Relaxed structures: ZrNbNO3

In ZrNbNO3, one Zr atom in 4 was replaced by In or Hf. All runs used one cell of 24 atoms, in which the atoms and the lattice relaxed.

ZrNbNO3 (P21), relaxed in HSE06:
{"group": "P2_1", "cell": {"a": 5.061, "b": 5.09, "c": 5.285, "beta": 99.07}, "sites": [["N", "2a", 0.4509, 0.7676, 0.204], ["Nb", "2a", 0.2896, 0.0573, 0.9664], ["O", "2a", 0.0576, 0.2977, 0.1043], ["O", "2a", 0.074, 0.161, 0.6116], ["O", "2a", 0.4484, 0.7562, 0.725], ["Zr", "2a", 0.2792, 0.4611, 0.4655]]}

ZrNbNO3 (P21), relaxed in r2SCAN:
{"group": "P2_1", "cell": {"a": 5.075, "b": 5.112, "c": 5.311, "beta": 98.95}, "sites": [["N", "2a", 0.4498, 0.7673, 0.2042], ["Nb", "2a", 0.2892, 0.0566, 0.9668], ["O", "2a", 0.0566, 0.2978, 0.1047], ["O", "2a", 0.0737, 0.1614, 0.6108], ["O", "2a", 0.4479, 0.7564, 0.7245], ["Zr", "2a", 0.2795, 0.4614, 0.4664]]}

In substituting for Zr in ZrNbNO3 (P21), 1 in 4, spin-polarized, relaxed in HSE06:
24
Lattice="4.2286 -0.0013 5.2943 -5.0394 5.08 -0.0364 -5.0755 -5.1155 -0.005" pbc="T T T"
Nb -6.484 0.24 0.088
Nb -1.441 0.29 0.183
O -4.882 -1.013 0.53
O -4.841 4.018 0.552
N -3.057 -3.837 0.958
N -2.945 1.319 1.04
O -7.565 -1.313 1.425
O -2.575 -1.33 1.418
O -5.855 0.804 1.967
O -0.7 0.778 2.061
Zr -4.104 -0.211 2.432
Zr 1.072 -0.19 2.498
Zr -1.841 2.323 2.787
In -1.824 -2.652 2.937
O -5.209 -1.745 3.219
O -0.074 -1.665 3.302
O -3.393 1.3 3.779
O 1.684 1.3 3.832
N -2.982 -1.178 4.211
N 2.167 -1.183 4.223
O -1.013 1.492 4.68
O -0.983 -3.624 4.805
Nb 0.694 -2.205 5.075
Nb 0.673 2.814 5.109

In substituting for Zr in ZrNbNO3 (P21), 1 in 4, spin-polarized, relaxed in PBEsol:
24
Lattice="4.198 -0.0006 5.27 -5.0202 5.0964 -0.0217 -5.0452 -5.1211 -0.0005" pbc="T T T"
Nb -6.485 0.256 0.104
Nb -1.45 0.287 0.189
O -4.854 -0.992 0.516
O -4.825 4.066 0.543
N -3.03 -3.812 1.001
N -2.964 1.33 1.071
O -7.511 -1.305 1.407
O -2.53 -1.283 1.393
O -5.833 0.785 1.997
O -0.708 0.777 2.081
Zr -4.074 -0.209 2.431
Zr 1.073 -0.191 2.479
Zr -1.857 2.331 2.789
In -1.834 -2.666 2.9
O -5.177 -1.764 3.194
O -0.056 -1.701 3.251
O -3.4 1.293 3.797
O 1.65 1.288 3.857
N -2.957 -1.186 4.171
N -2.846 3.906 4.159
O -1.024 1.53 4.694
O -0.973 -3.599 4.814
Nb 0.675 -2.223 5.067
Nb 0.648 2.821 5.092

In substituting for Zr in ZrNbNO3 (P21), 1 in 4, spin-polarized, relaxed in r2SCAN:
24
Lattice="4.2414 -0.0005 5.3205 -5.051 5.1012 -0.0386 -5.086 -5.1356 -0.0097" pbc="T T T"
Nb -6.506 0.242 0.085
Nb -1.445 0.285 0.181
O -4.896 -1.019 0.532
O -4.857 4.038 0.553
N -3.063 -3.846 0.967
N -2.958 1.322 1.044
O -7.576 -1.316 1.426
O -2.571 -1.327 1.425
O -5.864 0.81 1.977
O -0.698 0.787 2.073
Zr -4.111 -0.21 2.445
Zr 1.078 -0.189 2.511
Zr -1.845 2.334 2.796
In -1.826 -2.664 2.941
O -5.22 -1.75 3.226
O -0.073 -1.672 3.31
O -3.402 1.306 3.792
O 1.688 1.307 3.849
N -2.98 -1.185 4.223
N 2.181 -1.189 4.241
O -1.009 1.501 4.701
O -0.975 -3.635 4.818
Nb 0.694 -2.219 5.103
Nb 0.674 2.821 5.133

Hf substituting for Zr in ZrNbNO3 (P21), 1 in 4, relaxed in HSE06:
24
Lattice="4.2166 0.0023 5.222 -5.0564 5.0831 -0.0075 -5.0624 -5.089 -0.0073" pbc="T T T"
Nb -6.553 0.289 0.166
Nb -1.494 0.289 0.173
O -4.855 -1.029 0.539
O -4.852 4.058 0.533
N -2.952 -3.725 1.062
N -2.951 1.357 1.059
O -7.56 -1.245 1.423
O -2.495 -1.246 1.436
O -5.762 0.822 2.021
O -0.7 0.821 2.022
Zr -4.04 -0.201 2.422
Zr 1.019 -0.198 2.43
Hf -1.867 -2.741 2.791
Zr -1.862 2.344 2.786
O -5.202 -1.727 3.182
O -0.145 -1.725 3.185
O -3.4 1.298 3.778
O 1.661 1.304 3.782
N -2.947 -1.19 4.145
N 2.104 -1.183 4.156
O -1.053 -3.567 4.664
O -1.044 1.512 4.669
Nb 0.647 -2.253 5.041
Nb 0.653 2.834 5.04

Hf substituting for Zr in ZrNbNO3 (P21), 1 in 4, relaxed in PBEsol:
24
Lattice="4.1933 0.0021 5.2035 -5.0386 5.0894 0.0005 -5.0442 -5.095 0.0009" pbc="T T T"
Nb -6.531 0.286 0.178
Nb -1.489 0.287 0.177
O -4.839 -1.004 0.529
O -4.836 4.09 0.521
N -2.964 -3.731 1.086
N -2.964 1.355 1.081
O -7.519 -1.251 1.414
O -2.47 -1.254 1.421
O -5.754 0.813 2.049
O -0.709 0.81 2.041
Zr -4.017 -0.205 2.422
Zr 1.023 -0.202 2.422
Hf -1.877 -2.748 2.788
Zr -1.874 2.344 2.784
O -5.181 -1.742 3.161
O -0.144 -1.741 3.155
O -3.412 1.295 3.793
O 1.636 1.303 3.786
N -2.919 -1.195 4.12
N 2.11 -1.187 4.123
O -1.056 -3.544 4.672
O -1.047 1.54 4.678
Nb 0.636 -2.26 5.027
Nb 0.644 2.835 5.026

Hf substituting for Zr in ZrNbNO3 (P21), 1 in 4, relaxed in r2SCAN:
24
Lattice="4.229 0.0026 5.2505 -5.067 5.1024 -0.0108 -5.074 -5.1094 -0.0103" pbc="T T T"
Nb -6.565 0.285 0.162
Nb -1.495 0.286 0.17
O -4.871 -1.032 0.543
O -4.865 4.076 0.534
N -2.964 -3.741 1.069
N -2.963 1.358 1.063
O -2.493 -1.254 1.448
O -7.572 -1.25 1.428
O -5.772 0.833 2.032
O -0.697 0.83 2.034
Zr -4.046 -0.202 2.436
Zr 1.022 -0.199 2.448
Hf -1.87 -2.753 2.799
Zr -1.866 2.353 2.795
O -5.216 -1.729 3.192
O -0.152 -1.729 3.196
O -3.41 1.303 3.793
O 1.667 1.312 3.796
N -2.942 -1.199 4.162
N 2.114 -1.189 4.177
O -1.049 -3.578 4.682
O -1.038 1.517 4.689
Nb 0.648 -2.268 5.069
Nb 0.657 2.841 5.067
